Relaxed structures: Mn2Hg5

Films of Mn2Hg5 with (100) faces were cut to different thicknesses. Each has the bulk's composition, and bare surfaces. The in-plane lattice was held at the bulk's, and all atoms relaxed.

Mn2Hg5 (P4/mbm), spin-polarized, relaxed in r2SCAN:
{"group": "P4/mbm", "cell": {"a": 9.91, "c": 3.0}, "sites": [["Hg", "2c", 0, 0.5, 0.5], ["Hg", "8j", 0.0643, 0.2024, 0.5], ["Mn", "4g", 0.18, 0.68, 0]]}

Mn2Hg5 (P4/mbm), spin-polarized, relaxed in PBEsol:
{"group": "P4/mbm", "cell": {"a": 9.695, "c": 2.922}, "sites": [["Hg", "2c", 0, 0.5, 0.5], ["Hg", "8j", 0.0641, 0.2034, 0.5], ["Mn", "4g", 0.1804, 0.6804, 0]]}

The (100) surface of Mn2Hg5 (P4/mbm), 4.9 Å film, spin-polarized, relaxed in r2SCAN:
7
Lattice="9.9107 0 0 0 2.9999 0 0 0 16.9538" pbc="T T F"
Hg 7.231 1.5 6.146
Hg 4.332 1.5 7.015
Mn 2.355 0 8.349
Hg 0 1.5 8.477
Mn 7.555 0 8.605
Hg 5.578 1.5 9.939
Hg 2.68 1.5 10.808

The (100) surface of Mn2Hg5 (P4/mbm), 4.9 Å film, spin-polarized, relaxed in PBEsol:
7
Lattice="9.6948 0 0 0 2.9214 0 0 0 16.9538" pbc="T T F"
Hg 7.051 1.461 6.243
Hg 4.211 1.461 7.014
Mn 2.32 0 8.363
Hg 0 1.461 8.477
Mn 7.375 0 8.591
Hg 5.483 1.461 9.94
Hg 2.644 1.461 10.711

The (100) surface of Mn2Hg5 (P4/mbm), 9.7 Å film, spin-polarized, relaxed in r2SCAN:
14
Lattice="9.9107 0 0 0 2.9999 0 0 0 21.8116" pbc="T T F"
Hg 5.664 1.5 6.271
Mn 7.897 0 7.148
Hg 3.186 1.5 7.712
Hg 0.168 1.5 8.001
Hg 6.792 1.5 9.297
Mn 1.772 0 9.935
Hg 4.253 1.5 10.727
Hg 9.208 1.5 11.085
Mn 6.728 0 11.877
Hg 1.837 1.5 12.515
Hg 5.123 1.5 13.81
Hg 8.141 1.5 14.099
Mn 2.942 0 14.664
Hg 0.709 1.5 15.541

The (100) surface of Mn2Hg5 (P4/mbm), 9.7 Å film, spin-polarized, relaxed in PBEsol:
14
Lattice="9.6948 0 0 0 2.9214 0 0 0 21.8116" pbc="T T F"
Hg 5.515 1.461 6.349
Mn 7.717 0 7.157
Hg 3.112 1.461 7.851
Hg 0.153 1.461 8.072
Hg 6.665 1.461 9.295
Mn 1.74 0 9.99
Hg 4.181 1.461 10.75
Hg 9.029 1.461 11.061
Mn 6.588 0 11.822
Hg 1.818 1.461 12.516
Hg 5.001 1.461 13.74
Hg 7.959 1.461 13.96
Mn 2.87 0 14.655
Hg 0.668 1.461 15.463

The (100) surface of Mn2Hg5 (P4/mbm), 14.6 Å film, spin-polarized, relaxed in r2SCAN:
21
Lattice="9.9107 0 0 0 2.9999 0 0 0 26.6694" pbc="T T F"
Hg 8.779 1.5 6.007
Hg 4.664 1.5 6.974
Hg 1.873 1.5 7.974
Mn 9.397 0 8.439
Hg 6.968 1.5 8.892
Hg 4.29 1.5 10.316
Mn 1.84 0 10.551
Hg 9.295 1.5 10.966
Mn 6.692 0 11.489
Hg 1.83 1.5 13.004
Hg 4.955 1.5 13.335
Hg 8.081 1.5 13.666
Mn 3.218 0 15.181
Hg 0.616 1.5 15.704
Mn 8.071 0 16.119
Hg 5.62 1.5 16.353
Hg 2.943 1.5 17.777
Mn 0.514 0 18.231
Hg 8.038 1.5 18.695
Hg 5.247 1.5 19.696
Hg 1.132 1.5 20.662

The (100) surface of Mn2Hg5 (P4/mbm), 14.6 Å film, spin-polarized, relaxed in PBEsol:
21
Lattice="9.6948 0 0 0 2.9214 0 0 0 26.6694" pbc="T T F"
Hg 8.668 1.461 6.317
Hg 4.606 1.461 7.154
Hg 1.867 1.461 8.077
Mn 9.253 0 8.658
Hg 6.853 1.461 9.04
Hg 4.187 1.461 10.383
Mn 1.771 0 10.541
Hg 9.092 1.461 11.112
Mn 6.547 0 11.549
Hg 1.852 1.461 12.94
Hg 4.847 1.461 13.335
Hg 7.843 1.461 13.73
Mn 3.148 0 15.121
Hg 0.603 1.461 15.558
Mn 7.924 0 16.128
Hg 5.508 1.461 16.286
Hg 2.842 1.461 17.629
Mn 0.442 0 18.011
Hg 7.827 1.461 18.593
Hg 5.088 1.461 19.516
Hg 1.027 1.461 20.353
